Relaxed structures: Ba2ZrRuO6

In Ba2ZrRuO6, every Ba atom was replaced by Ca or Pb. Each began in the structure of Ba2ZrRuO6, and the atoms and the lattice relaxed within its symmetry.

Ba2ZrRuO6 (Fm-3m), spin-polarized, relaxed in PBEsol (GPAW):
{"group": "Fm-3m", "cell": {"a": 8.141}, "sites": [["Ba", "8c", 0.25, 0.25, 0.25], ["O", "24e", 0, 0, 0.2556], ["Ru", "4b", 0, 0, 0.5], ["Zr", "4a", 0, 0, 0]]}

Pb2ZrRuO6 (Fm-3m), held on the lattice of Ba2ZrRuO6, spin-polarized, relaxed in PBEsol (GPAW):
{"group": "Fm-3m", "cell": {"a": 8.141}, "sites": [["O", "24e", 0, 0, 0.2567], ["Pb", "8c", 0.25, 0.25, 0.25], ["Ru", "4b", 0, 0, 0.5], ["Zr", "4a", 0, 0, 0]]}
